Tetragonal Ti2N2S from first principles

Ti2N2S was derived from Hf2N2O (C2/m) by replacing O by S, then replacing Hf by Ti.

Our DFT code relaxed the cell in r2SCAN, with our DFT code's soft PAW datasets, plane waves to 500 eV, Gaussian smearing of 0.1 eV. A copy was also relaxed with the hybrid HSE06 (our DFT code), PBEsol (our DFT code) and the machine-learned potential PET-OMAD-S.

Computing times, on virtual CPUs of a shared AMD EPYC server
Method | k-points | One run
r2SCAN (our DFT code) | 10×10×10 | 30 s on 1 CPU
r2SCAN (VASP) | 10×10×10 | not given
PBEsol (our DFT code) | 10×10×10 | 26 s on 1 CPU
r2SCAN+SOC (our DFT code) | 10×10×10 | 63 s on 1 CPU
LC-ωPBE (VASP) | 4×4×4 | not given
HSE06 (our DFT code) | 10×10×10 | 25 s on 8 CPUs
PET-OMAD-S | n/a | under 1 s on 1 CPU
PBEsol+DMFT (w2dynamics) | 12×12×12 | not given
One run is the wall time to compute the 5-atom cell from scratch, at fixed geometry with those k-points, plus any analysis of its bands, orbitals and charges, which differs between methods. Semilocal runs correct the energies, forces and stresses of LC-ωPBE (VASP) for a coarse k-mesh, and a single run's time leaves them out. DMFT's k-points and times are for primitive cells, which can have fewer atoms, and one run covers its bands and all the iterations of its loop.

The formation energy's elemental references include the S8 molecule.

Tetragonal, I4/mmm (No. 139), with a = 3.785 Å, c = 11.608 Å
N 4d (0, 1/2, 1/4)
S 2a (0, 0, 0)
Ti 4e (0, 0, 0.1941)

Ti has 4 N at 2.00 and 1 S at 2.25 Å.

At 0 K, r2SCAN finds no imaginary vibration at the zone centre.

Property | r2SCAN | HSE06 | PBEsol | PET-OMAD-S
Band gap (eV) | 0.55 | 1.15 | 0.13 | n/a
Formation energy (eV/atom) | −1.551 | −1.466 | −1.395 | −1.428
Volume per atom (Å³) | 16.63 | 16.43 | 16.40 | 16.31
Bulk modulus (GPa) | n/a | 154 | 146 | 139
Harmonic-mean hole mass (m_e) | 0.44 | 0.50 | n/a | n/a
Shear modulus (GPa) | n/a | 43 | 37 | 34
Debye temperature from elasticity (K) | n/a | 488 | 454 | 431
Highest TO phonon at Γ (cm⁻¹) | 655 | 662 | 652 | 640

In r2SCAN the gap is direct; the valence edge is mainly S p and N p; the conduction edge is mainly Ti d. LC-ωPBE typically makes a semiconductor's gap 4.5 eV too wide. The hybrid LC-ωPBE in the program VASP disagrees on the band gap, giving 6.04 eV. Dynamical mean-field theory (PBEsol+DMFT in w2dynamics; U = 4.6 eV and J = 0.57 eV on Ti d; a static U of 6 eV on N p and 3 eV on S p) describes the paramagnet at 600 K. Such results depend on U and J, and a gap is typically 0.6 eV off. The paramagnet is an insulator, whose gap is set by a wide band with few states. It has a gap of about 1.0 eV and no large unscreened d moment.